Relaxed structures: Re2MoO9

In Re2MoO9, every Re atom was replaced by S, Cr or Te. Each began in the structure of Re2MoO9, and the atoms and the lattice relaxed within its symmetry.

Re2MoO9 (P-3m1), relaxed in AM05 (SIESTA):
{"group": "P-3m1", "cell": {"a": 5.33, "c": 6.533}, "sites": [["Mo", "1b", 0, 0, 0.5], ["O", "3e", 0, 0.5, 0], ["O", "6i", 0.1682, 0.3364, 0.3308], ["Re", "2d", "1/3", "2/3", 0.1674]]}

Cr2MoO9 (P-3m1), unstable to distortion according to a learned potential, relaxed in PBEsol (VASP):
{"group": "P-3m1", "cell": {"a": 5.156, "c": 6.319}, "sites": [["Cr", "2d", "1/3", "2/3", 0.157], ["Mo", "1b", 0, 0, 0.5], ["O", "3e", 0, 0.5, 0], ["O", "6i", 0.171, 0.342, 0.3257]]}

Cr2MoO9 (P-3m1), unstable to distortion according to a learned potential, relaxed in AM05 (SIESTA):
{"group": "P-3m1", "cell": {"a": 5.167, "c": 6.331}, "sites": [["Cr", "2d", "1/3", "2/3", 0.1573], ["Mo", "1b", 0, 0, 0.5], ["O", "3e", 0, 0.5, 0], ["O", "6i", 0.1711, 0.3422, 0.3253]]}

Te2MoO9 (P-3m1), unstable to distortion according to a learned potential, relaxed in PBEsol (VASP):
{"group": "P-3m1", "cell": {"a": 5.35, "c": 6.548}, "sites": [["Mo", "1b", 0, 0, 0.5], ["O", "3e", 0, 0.5, 0], ["O", "6i", 0.1662, 0.3325, 0.3345], ["Te", "2d", "1/3", "2/3", 0.1667]]}

Cr2MoO9 (P-3m1), held on the lattice of Re2MoO9, relaxed in PBEsol (VASP) (doubtful):
{"group": "P-3m1", "cell": {"a": 5.335, "c": 6.54}, "sites": [["Cr", "2d", "1/3", "2/3", 0.1585], ["Mo", "1b", 0, 0, 0.5], ["O", "3e", 0, 0.5, 0], ["O", "6i", 0.1702, 0.3404, 0.3268]]}
